Cr3TaNb2C6 (P-6)

This crystal was derived from VTaC2 (P-6; itself made from TaN by substitution) by replacing 66.7% of the Ta by Nb in an ordered pattern, then replacing V by Cr.

How was it computed?
PBEsol: plane-wave DFT (GPAW), gave the structure
PET-OMat-S: machine-learned potential, relaxed for itself

Computing times, on virtual CPUs of a shared server
Method | k-points | One run
PBEsol (GPAW) | 7×7×6 | 3.1 min on 2 CPUs
r2SCAN (VASP) | 7×7×6 | not given
PET-OMat-S | n/a | under 1 s on 1 CPU
One run is the wall time to compute the 12-atom cell from scratch, at fixed geometry with those k-points, plus any analysis of its bands, orbitals and charges, which differs between methods.

The density of states is a broadened average over interpolated bands, and can be 20% or more from the value at the Fermi level itself. The properties listed below are for a state with no moment on Cr. The formation energy's elemental references include diamond-cubic C.

Where are the atoms?
{"space_group": "P-6 (No. 174)", "abc_angstrom": [5.076, 5.076, 5.697], "angles": [90, 90, 120], "sites": [["C", "6l", 0.0121, 0.3745, 0.2381], ["Cr", "2g", 0, 0, 0.2679], ["Cr", "1c", 0.3333, 0.6667, 0], ["Nb", "1e", 0.6667, 0.3333, 0], ["Nb", "1d", 0.3333, 0.6667, 0.5], ["Ta", "1f", 0.6667, 0.3333, 0.5]]}

What does the calculation predict?
Method | Formation energy (eV/atom) | Volume per atom (Å³) | Bulk modulus (GPa) | Density of states within 0.4 eV of E_F (states/eV per atom)
PBEsol | n/a | 10.59 | n/a | 0.43
PET-OMat-S | 0.132 | 10.90 | 260 | n/a

It has no band gap in PBEsol.

What is known of its stability?
At 0 K, PET-OMat-S finds no imaginary vibration in a supercell of 48 atoms.